Crystal record: BaSr2S3 (C2/c)

BaSr2S3 was built from BaSr2S3 (Immm) by rearranging the Sr and Ba atoms into a pattern of space group C2/c.

Method
The geometry is from HSE06 (our DFT code, 420 eV cutoff) under symmetry constraints. Values from r2SCAN (our DFT code) and PBEsol+SOC (our DFT code) follow a separate relaxation.

Computing times, on virtual CPUs of a shared AMD EPYC server
Method | k-points | One run
HSE06 (our DFT code) | 4×4×4 | 69 s on 4 CPUs
HSE06 (VASP) | 2×2×2 | not given
r2SCAN (our DFT code) | 4×4×4 | 65 s on 1 CPU
PBEsol+SOC (our DFT code) | 4×4×4 | 48 s on 2 CPUs
TASK (GPAW) | 4×4×4 | not given
TASK (GPAW, second run) | 4×4×4 | not given
revPBE0 (VASP) | 2×2×2 | not given
One run is the wall time to compute the 12-atom cell from scratch, at fixed geometry with those k-points, plus any analysis of its bands, orbitals and charges, which differs between methods. Semilocal runs correct the energies, forces and stresses of HSE06 (VASP) for a coarse k-mesh, and a single run's time leaves them out.

The formation energy's elemental references include the S8 molecule.

Properties
Band gap (eV): HSE06 gives 3.32, r2SCAN gives 2.77, PBEsol+SOC gives 2.14
Formation energy (eV/atom): HSE06 gives −2.313, r2SCAN gives −2.457, PBEsol+SOC gives −2.179
Volume per atom (Å³): HSE06 gives 29.31, r2SCAN gives 29.46, PBEsol+SOC gives 28.33
Harmonic-mean hole mass (m_e): r2SCAN gives 0.59, PBEsol+SOC gives 0.53

In HSE06 the gap is indirect; the valence edge is mainly S p; the conduction edge is mainly Sr d and Ba d.

Stability
At 0 K, the machine-learned potential MACE-MPA-0 finds no imaginary vibration at the zone centre. In HSE06 another ordering, of space group C2/m, lies 3 meV/atom lower.

Structure
The crystal is monoclinic (C2/c). Its primitive cell in POSCAR format:
BaSr2S3
1.0
-2.1735 -3.0828 6.5481
2.1954 3.0828 6.5408
-4.3545 6.1554 0.0073
S Sr Ba
6 4 2
Direct
0.7335 0.2578 0.2508
0.2578 0.7335 0.7492
0.4331 0.9088 0.2492
0.9088 0.4331 0.7508
0.0833 0.5833 0.25
0.5833 0.0833 0.75
0.8332 0.8332 0.5
0.3334 0.3334 0
0.667 0.667 0
0.4996 0.4996 0.5
0.1657 0.1657 0.5
0.0009 0.0009 0